Crystal record: Cd2BeZnS2Se2 (Pm)

Cd2BeZnS2Se2 was derived from CdZnSSe (Pmn21; itself made from CdSe by substitution) by replacing 50% of the Zn by Be in an ordered pattern.

We optimised the atoms and lattice with plane-wave r2SCAN in our DFT code, keeping the symmetry. We then ran the hybrid HSE06 (our DFT code) on the result. For comparison we relaxed it with PBEsol (our DFT code).

Computing times, on virtual CPUs of a shared Intel Xeon server
Method | k-points | One run
r2SCAN (our DFT code) | 6×4×4 | 71 s on 1 CPU
PBEsol (our DFT code) | 6×4×4 | 47 s on 1 CPU
r2SCAN+D3(BJ)-ATM (our DFT code) | 6×4×4 | 88 s on 1 CPU
HSE06 (our DFT code) | 3×2×2 | 83 s on 1 CPU
DD-PBE0 (VASP) | 3×2×2 | not given
One run is the wall time to compute the 8-atom cell from scratch, at fixed geometry with those k-points, plus any analysis of its bands, orbitals and charges, which differs between methods. One run of DD-PBE0 (VASP) leaves out the run for its permittivity.

The formation energy's elemental references include the S8 molecule.

data_Cd2BeZnS2Se2
_symmetry_space_group_name_H-M 'Pm'
_symmetry_Int_Tables_number 6
_cell_length_a 6.513
_cell_length_b 3.967
_cell_length_c 6.943
_cell_angle_alpha 90
_cell_angle_beta 90.19
_cell_angle_gamma 90
loop_
_atom_site_label
_atom_site_fract_x
_atom_site_fract_y
_atom_site_fract_z
S1 0.1044 0.5 0.0994
S2 0.603 0 0.8812
Be1 0.5093 0 0.5938
Zn1 0.0056 0.5 0.4182
Se1 0.1626 0 0.5655
Se2 0.6279 0.5 0.4498
Cd1 0.4932 0.5 0.087
Cd2 0.9906 0 0.9051

At 0 K, r2SCAN finds no imaginary vibration at the zone centre. Its r2SCAN energy of mixing from CdZnSSe and CdBeSSe in the Pmn21 structure is +6 meV/atom.

Property | r2SCAN | HSE06 | PBEsol
Band gap (eV) | 2.07 | 2.61 | 1.51
Formation energy (eV/atom) | −0.850 | n/a | −0.683
Volume per atom (Å³) | 22.42 | n/a | 21.89
Mean static permittivity | 9.1 | n/a | 9.5
Bulk modulus (GPa) | n/a | n/a | 65
Harmonic-mean electron mass (m_e) | 0.181 | n/a | 0.150

In r2SCAN the gap is direct; the valence edge is mainly Se p and S p.